Relaxed structures: SrMg2

Films of SrMg2 with (10-10) faces were cut to different thicknesses. Each has the bulk's composition, and bare surfaces. The in-plane lattice was held at the bulk's, and all atoms relaxed.

The (10-10) surface of SrMg2 (P63/mmc), 5.6 Å film, relaxed in PBEsol (VASP):
12
Lattice="6.4162 0 0 0 10.2453 0 0 0 16.7197" pbc="T T F"
Mg 3.208 7.684 6.435
Sr 0 5.612 6.473
Sr 0 9.756 6.473
Mg 1.545 2.561 7.725
Mg 4.871 2.561 7.725
Mg 3.208 0 8.36
Mg 3.208 5.123 8.36
Mg 1.545 7.684 8.995
Mg 4.871 7.684 8.995
Sr 0 0.49 10.247
Sr 0 4.633 10.247
Mg 3.208 2.561 10.284

The (10-10) surface of SrMg2 (P63/mmc), 11.1 Å film, relaxed in PBEsol (VASP):
24
Lattice="6.4162 0 0 0 10.2453 0 0 0 22.2812" pbc="T T F"
Sr 0 5.669 6.532
Sr 0 9.699 6.532
Mg 3.208 7.684 6.579
Mg 1.609 2.561 7.597
Mg 4.807 2.561 7.597
Mg 3.208 0.012 8.379
Mg 3.208 5.111 8.379
Mg 1.572 7.684 9.24
Mg 4.844 7.684 9.24
Sr 0 0.62 10.251
Mg 3.208 2.561 10.308
Sr 0 4.503 10.251
Sr 3.208 5.742 12.03
Mg 0 7.684 11.974
Sr 3.208 9.626 12.03
Mg 1.636 2.561 13.041
Mg 4.78 2.561 13.041
Mg 0 5.135 13.902
Mg 0 10.233 13.902
Mg 1.599 7.684 14.684
Mg 4.817 7.684 14.684
Sr 3.208 0.547 15.749
Mg 0 2.561 15.702
Sr 3.208 4.576 15.749

The (10-10) surface of SrMg2 (P63/mmc), 16.7 Å film, relaxed in PBEsol (VASP):
36
Lattice="6.4162 0 0 0 10.2453 0 0 0 27.8428" pbc="T T F"
Sr 0 5.679 6.489
Sr 0 9.689 6.489
Mg 3.208 7.684 6.552
Mg 1.601 2.561 7.576
Mg 4.815 2.561 7.576
Mg 3.208 0.005 8.38
Mg 3.208 5.117 8.38
Mg 1.573 7.684 9.253
Mg 4.843 7.684 9.253
Sr 0 0.608 10.216
Sr 0 4.514 10.216
Mg 3.208 2.561 10.29
Sr 3.208 5.752 12.046
Mg 0 7.684 12.039
Sr 3.208 9.616 12.046
Mg 1.599 2.561 13.011
Mg 4.817 2.561 13.011
Mg 0 0 13.921
Mg 0 5.123 13.921
Mg 1.599 7.684 14.832
Mg 4.817 7.684 14.832
Sr 3.208 0.629 15.796
Mg 0 2.561 15.804
Sr 3.208 4.493 15.796
Sr 0 5.731 17.627
Mg 3.208 7.684 17.553
Sr 0 9.637 17.627
Mg 1.573 2.561 18.589
Mg 4.843 2.561 18.589
Mg 3.208 5.128 19.463
Mg 3.208 10.24 19.463
Mg 1.601 7.684 20.267
Mg 4.815 7.684 20.267
Mg 3.208 2.561 21.291
Sr 0 0.556 21.354
Sr 0 4.567 21.354
